Crystal record: MgSc2SnO (P4/mmm)

This crystal was built from MgSc2ZrO (P4/mmm) by replacing Zr by Sn.

Method
We optimised the atoms and lattice with plane-wave r2SCAN in VASP, keeping the symmetry. We then ran the hybrid HSE06 (VASP) on the result. For comparison we relaxed it with PBEsol (GPAW) and the machine-learned potential MACE-MPA-0.

Computing times, on virtual CPUs of a shared Intel Xeon server
Method | k-points | One run
r2SCAN (VASP) | 8×8×8 | not given
r2SCAN (GPAW) | 8×8×8 | 4.9 min on 8 CPUs
PBEsol (GPAW) | 8×8×8 | 5.9 min on 2 CPUs
TPSS (VASP) | 8×8×8 | not given
mBEEF (VASP) | 8×8×8 | not given
HSE06 (VASP) | 8×8×8 | not given
MACE-MPA-0 | n/a | under 1 s on 1 CPU
One run is the wall time to compute the 5-atom cell from scratch, at fixed geometry with those k-points, plus any analysis of its bands, orbitals and charges, which differs between methods. HSE06 (VASP) takes its exact exchange from every second k-point along each axis.

A machine-learned potential finds that this structure, once disturbed, distorts and gains at least 8 meV per atom. HSE06 tends to make a metal's bands too wide and its moments too large, so a GGA is often nearer to measurement. The density of states is a broadened average over interpolated bands, and can be 20% or more from the value at the Fermi level itself.

Structure
data_MgSc2SnO
_symmetry_space_group_name_H-M 'P4/mmm'
_symmetry_Int_Tables_number 123
_cell_length_a 4.28
_cell_length_b 4.28
_cell_length_c 5.297
_cell_angle_alpha 90
_cell_angle_beta 90
_cell_angle_gamma 90
loop_
_atom_site_label
_atom_site_fract_x
_atom_site_fract_y
_atom_site_fract_z
O1 0.5 0.5 0.5
Mg1 0 0 0
Sc1 0 0.5 0.5
Sn1 0.5 0.5 0

Stability
At 0 K, MACE-MPA-0 finds it unstable, with imaginary vibration at the zone centre (down to 40i cm⁻¹).

Properties
Property | Method and value
Formation energy (eV/atom) | r2SCAN gives −1.165, PBEsol gives −1.146, MACE-MPA-0 gives −1.139
Volume per atom (Å³) | r2SCAN gives 19.41, PBEsol gives 18.82, MACE-MPA-0 gives 19.64
Bulk modulus (GPa) | MACE-MPA-0 gives 71
Density of states at E_F (states/eV per atom) | r2SCAN gives 0.58, HSE06 gives 0.41, PBEsol gives 0.63

It has no band gap in r2SCAN, and the states at the Fermi level are mainly Sc d. It has none in HSE06 either.